Relaxed structures: In2PAs

In In2PAs, one In atom in 14 (next to 3 As and 1 P) was replaced by Ge or Ru. All runs used one cell of 28 atoms, in which the atoms and the lattice relaxed.

Ge substituting for In (next to 3 As and 1 P) in In2PAs (R3m), 1 in 14, relaxed in r2SCAN (VASP):
{"group": "R3", "cell": {"a": 11.22, "c": 20.767}, "sites": [["As", "3a", 0, 0, 0.375], ["As", "9b", 0.0452, 0.817, 0.0399], ["As", "9b", 0.1455, 0.4288, 0.3762], ["Ge", "3a", 0, 0, 0.9977], ["In", "3a", 0, 0, 0.5019], ["In", "9b", 0.0474, 0.8113, 0.1683], ["In", "9b", 0.0505, 0.811, 0.6637], ["In", "9b", 0.1415, 0.4269, 0.9978], ["In", "9b", 0.1438, 0.4291, 0.5037], ["P", "3a", 0, 0, 0.8806], ["P", "9b", 0.0462, 0.8084, 0.5406], ["P", "9b", 0.1427, 0.4281, 0.8747]]}

Ge substituting for In (next to 3 As and 1 P) in In2PAs (R3m), 1 in 14, relaxed in PBEsol (VASP):
{"group": "R3", "cell": {"a": 11.18, "c": 20.67}, "sites": [["As", "3a", 0, 0, 0.3748], ["As", "9b", 0.0448, 0.8172, 0.0397], ["As", "9b", 0.1464, 0.429, 0.3765], ["Ge", "3a", 0, 0, 0.998], ["In", "3a", 0, 0, 0.5019], ["In", "9b", 0.047, 0.8116, 0.1685], ["In", "9b", 0.0512, 0.8117, 0.6631], ["In", "9b", 0.141, 0.4266, 0.9978], ["In", "9b", 0.144, 0.429, 0.5042], ["P", "3a", 0, 0, 0.8814], ["P", "9b", 0.0457, 0.808, 0.5401], ["P", "9b", 0.1424, 0.428, 0.8747]]}

Ru substituting for In (next to 3 As and 1 P) in In2PAs (R3m), 1 in 14, relaxed in r2SCAN (VASP):
{"group": "R3", "cell": {"a": 11.163, "c": 20.712}, "sites": [["As", "3a", 0, 0, 0.3752], ["As", "9b", 0.0418, 0.8267, 0.038], ["As", "9b", 0.1464, 0.4284, 0.3766], ["In", "3a", 0, 0, 0.5021], ["In", "9b", 0.0465, 0.8114, 0.1674], ["In", "9b", 0.0519, 0.8101, 0.6634], ["In", "9b", 0.142, 0.4244, 0.9983], ["In", "9b", 0.1458, 0.4322, 0.5044], ["P", "3a", 0, 0, 0.887], ["P", "9b", 0.0462, 0.8076, 0.5401], ["P", "9b", 0.1422, 0.4282, 0.875], ["Ru", "3a", 0, 0, 0.9964]]}

Ru substituting for In (next to 3 As and 1 P) in In2PAs (R3m), 1 in 14, relaxed in PBEsol (VASP):
{"group": "R3", "cell": {"a": 11.119, "c": 20.637}, "sites": [["As", "3a", 0, 0, 0.6247], ["As", "9b", 0.0512, 0.2384, 0.29], ["As", "9b", 0.1607, 0.708, 0.6288], ["In", "3a", 0, 0, 0.4976], ["In", "9b", 0.0466, 0.2338, 0.1621], ["In", "9b", 0.0516, 0.2425, 0.6685], ["In", "9b", 0.1433, 0.7183, 0.0035], ["In", "9b", 0.1445, 0.7133, 0.4992], ["P", "3a", 0, 0, 0.1123], ["P", "9b", 0.0474, 0.2385, 0.7918], ["P", "9b", 0.1409, 0.7131, 0.1267], ["Ru", "3a", 0, 0, 0.0036]]}
